Relaxed structures: MgAuSb

In strained MgAuSb, one Sb atom in 8 was replaced by Si or Te. All runs used one cell of 24 atoms, in which the atoms and the lattice normal to the strained plane relaxed.

MgAuSb (I-4m2), under -2% of biaxial strain in the (001) plane, relaxed in PBEsol (VASP):
{"group": "I-4m2", "cell": {"a": 4.47, "c": 6.621}, "sites": [["Au", "2d", 0, 0.5, 0.75], ["Mg", "2b", 0, 0, 0.5], ["Sb", "2a", 0, 0, 0]]}

MgAuSb (I-4m2), under -2% of biaxial strain in the (001) plane, relaxed in r2SCAN (VASP):
{"group": "I-4m2", "cell": {"a": 4.47, "c": 6.669}, "sites": [["Au", "2d", 0, 0.5, 0.75], ["Mg", "2b", 0, 0, 0.5], ["Sb", "2a", 0, 0, 0]]}

Si substituting for Sb in MgAuSb (I-4m2), under -2% of biaxial strain in the (001) plane, 1 in 8, relaxed in PBEsol (VASP):
{"group": "I-4m2", "cell": {"a": 8.94, "c": 12.983}, "sites": [["Au", "8i", 0, 0.2326, 0.8831], ["Au", "8i", 0, 0.2504, 0.375], ["Mg", "2c", 0, 0.5, 0.25], ["Mg", "2d", 0, 0.5, 0.75], ["Mg", "4e", 0, 0, 0.2477], ["Mg", "8g", 0.2467, 0.2467, 0], ["Sb", "2b", 0, 0, 0.5], ["Sb", "4f", 0, 0.5, 0.5023], ["Sb", "8h", 0.2477, 0.2523, 0.75], ["Si", "2a", 0, 0, 0]]}

Te substituting for Sb in MgAuSb (I-4m2), under -2% of biaxial strain in the (001) plane, 1 in 8, relaxed in PBEsol (VASP):
{"group": "I-4m2", "cell": {"a": 8.94, "c": 13.385}, "sites": [["Au", "8i", 0, 0.2502, 0.3756], ["Au", "8i", 0, 0.257, 0.8711], ["Mg", "2c", 0, 0.5, 0.25], ["Mg", "2d", 0, 0.5, 0.75], ["Mg", "4e", 0, 0, 0.2522], ["Mg", "8g", 0.2489, 0.2489, 0.5], ["Sb", "2b", 0, 0, 0.5], ["Sb", "4f", 0, 0.5, 0.0002], ["Sb", "8h", 0.2485, 0.2515, 0.25], ["Te", "2a", 0, 0, 0]]}

Te substituting for Sb in MgAuSb (I-4m2), under -2% of biaxial strain in the (001) plane, 1 in 8, relaxed in r2SCAN (VASP):
{"group": "I-4m2", "cell": {"a": 8.94, "c": 13.509}, "sites": [["Au", "8i", 0, 0.2508, 0.376], ["Au", "8i", 0, 0.258, 0.8701], ["Mg", "2c", 0, 0.5, 0.25], ["Mg", "2d", 0, 0.5, 0.75], ["Mg", "4e", 0, 0, 0.2534], ["Mg", "8g", 0.2488, 0.2488, 0.5], ["Sb", "2b", 0, 0, 0.5], ["Sb", "4f", 0, 0.5, 0.5005], ["Sb", "8h", 0.248, 0.252, 0.25], ["Te", "2a", 0, 0, 0]]}
